Crystal record: NaGaSTe (P-3m1)

NaGaSTe was built from InGaSTe (P-3m1; itself made from GaS by substitution) by replacing In by Na.

r2SCAN+D3(BJ): meta-GGA DFT, gave the structure
HSE06+D3(BJ): hybrid DFT, relaxed for itself
rVV10: plane-wave DFT, relaxed for itself

Computing times, on virtual CPUs of a shared AMD EPYC server
Method | k-points | One run
r2SCAN+D3(BJ) | 10×10×2 | 43 s on 1 CPU
rVV10 | 10×10×2 | 29 s on 1 CPU
HISS+SOC | 6×6×1 | 2.1 min on 4 CPUs
HSE06+D3(BJ) | 10×10×2 | 34 s on 6 CPUs
One run is the wall time to compute the 8-atom cell from scratch, at fixed geometry with those k-points, plus any analysis of its bands, orbitals and charges, which differs between methods.

The cell's proportions changed by 31% as it relaxed. A machine-learned potential finds that this structure, once disturbed, distorts and gains at least 173 meV per atom. The formation energy's elemental references include the S8 molecule. HSE06+D3(BJ): In tests on layered crystals, this functional made a layer's own lattice about 1% too small, and put the layers about 3% too close. HSE06+D3(BJ) tends to make a metal's bands too wide and its moments too large, so a GGA is often nearer to measurement. The density of states is a broadened average over interpolated bands, and can be 20% or more from the value at the Fermi level itself.

The crystal is trigonal (P-3m1). Its primitive cell in JSON:
{"lattice_angstrom": [[-1.7631, 3.0538, 0.0], [-1.7631, -3.0538, 0.0], [0.0, 0.0, 19.4315]], "species": ["S", "S", "Ga", "Ga", "Na", "Na", "Te", "Te"], "fractional": [[0.6667, 0.3333, 0.4308], [0.3333, 0.6667, 0.5692], [0.3333, 0.6667, 0.3722], [0.6667, 0.3333, 0.6278], [0.6667, 0.3333, 0.7806], [0.3333, 0.6667, 0.2194], [0.3333, 0.6667, 0.9028], [0.6667, 0.3333, 0.0972]]}

At 0 K, r2SCAN+D3(BJ) finds it unstable, with imaginary vibration at the zone centre (down to 30i cm⁻¹).

Property | r2SCAN+D3(BJ) | HSE06+D3(BJ) | rVV10
Formation energy (eV/atom) | −0.297 | −0.258 | −0.284
Volume per atom (Å³) | 26.16 | 24.62 | 27.54
Density of states at E_F (states/eV per atom) | 0.72 | 0.50 | 0.80
Highest phonon at Γ (cm⁻¹) | 328 | 358 | 298

It has no band gap in r2SCAN+D3(BJ), and the states at the Fermi level are mainly Te p, S p and Ga p. It has none in HSE06+D3(BJ) either.